Computed properties of Ga4SnAs2Se (I-42m)

Ga4SnAs2Se was built from Ga4SnSb2Se (I-42m) by replacing Sb by As.

How was it computed?
We optimised the atoms and lattice with plane-wave r2SCAN in our DFT code, keeping the symmetry. For comparison we relaxed it with the hybrid HSE06 (our DFT code), PBEsol (our DFT code) and the machine-learned potential SevenNet-l3i5+D3(BJ).

Computing times, on virtual CPUs of a shared AMD EPYC server
Method | k-points | One run
r2SCAN (our DFT code) | 5×5×5 | 50 s on 1 CPU
PBEsol (our DFT code) | 5×5×5 | 28 s on 1 CPU
mBJ (VASP) | 5×5×5 | not given
mTASK (VASP) | 5×5×5 | not given
M08-HX (VASP) | 3×3×3 | not given
HSE06 (our DFT code) | 3×3×3 | 94 s on 1 CPU
SevenNet-l3i5+D3(BJ) | n/a | under 1 s on 1 CPU
One run is the wall time to compute the 8-atom cell from scratch, at fixed geometry with those k-points, plus any analysis of its bands, orbitals and charges, which differs between methods. Semilocal runs correct the energies, forces and stresses of HSE06 (our DFT code) for a coarse k-mesh, and a single run's time leaves them out.

The HSE06 k-mesh is coarse, which can put its gap about 0.1 eV off.

What does the calculation predict?
Property | r2SCAN | HSE06 | PBEsol | SevenNet-l3i5+D3(BJ)
Band gap (eV) | 0.52 | 0.82 | 0.07 | n/a
Formation energy (eV/atom) | −0.348 | −0.353 | −0.243 | −0.221
Volume per atom (Å³) | 24.78 | 24.97 | 24.58 | 24.94
Bulk modulus (GPa) | n/a | n/a | 57 | 61
Harmonic-mean electron mass (m_e) | 0.037 | 0.049 | n/a | n/a
Harmonic-mean hole mass (m_e) | 0.14 | 0.17 | n/a | n/a
Shear modulus (GPa) | n/a | n/a | 32 | 16

In r2SCAN the gap is direct; the valence edge is mainly As p, Ga p and Sn p; the conduction edge is mainly Ga s and As s. M08-HX typically makes a semiconductor's gap 2.1 eV too wide. The hybrid M08-HX in the program VASP disagrees on the band gap, giving 3.22 eV.

What is known of its stability?
At 0 K, r2SCAN finds no imaginary vibration at the zone centre.

Where are the atoms?
The crystal is tetragonal (I-42m). Its primitive cell in POSCAR format:
Ga4SnAs2Se
1.0
-2.9036 2.9036 5.8783
2.9036 -2.9036 5.8783
2.9036 2.9036 -5.8783
Ga Se Sn As
4 1 1 2
Direct
0.1198 0.6179 0
0.3821 0.3821 0.5019
0.6179 0.1198 0
0.8802 0.8802 0.4981
0.5 0.5 0
0 0 0
0.25 0.75 0.5
0.75 0.25 0.5